Computed properties of Cr3Co3Ir2 (P-6m2)

Cr3Co3Ir2 was modelled from Cr3Fe3Ir2 (P-6m2; itself made from Mn3Pt by substitution) by replacing Fe by Co.

Structure relaxed by LDA in the program Quantum ESPRESSO. Relaxed separately: the machine-learned potential SevenNet-l3i5 and r2SCAN+rVV10 (our DFT code).

Computing times, on virtual CPUs of a shared Intel Xeon (Granite Rapids) server
Method | k-points | One run
LDA (Quantum ESPRESSO) | 8×8×9 | 2.3 min on 8 CPUs
r2SCAN+rVV10 (our DFT code) | 8×8×9 | not given
SevenNet-l3i5 | n/a | under 1 s on 1 CPU
One run is the wall time to compute the 8-atom cell from scratch, at fixed geometry with those k-points, plus any analysis of its bands, orbitals and charges, which differs between methods.

The density of states is a broadened average over interpolated bands, and can be 20% or more from the value at the Fermi level itself. The properties listed below are for a state with no moment on Co or Cr.

The crystal is hexagonal (P-6m2). Its primitive cell in POSCAR format:
Cr3Co3Ir2
1.0
5.0681 0 0
-2.534 4.3891 0
0 0 4.0092
Cr Co Ir
3 3 2
Direct
0.8262 0.6523 0
0.3477 0.1738 0
0.8262 0.1738 0
0.5043 0.0085 0.5
0.9915 0.4957 0.5
0.5043 0.4957 0.5
0 0 0.5
0.3333 0.6667 0

At 0 K, SevenNet-l3i5 finds it unstable against strain.

Formation energy (eV/atom): LDA gives −0.096, SevenNet-l3i5 gives −0.070, r2SCAN+rVV10 gives 0.141
Volume per atom (Å³): LDA gives 11.15, SevenNet-l3i5 gives 12.10, r2SCAN+rVV10 gives 11.45
Density of states at E_F (states/eV per atom): LDA gives 1.01, r2SCAN+rVV10 gives 1.00

It has no band gap in LDA, and the states at the Fermi level are mainly Co d and Cr d.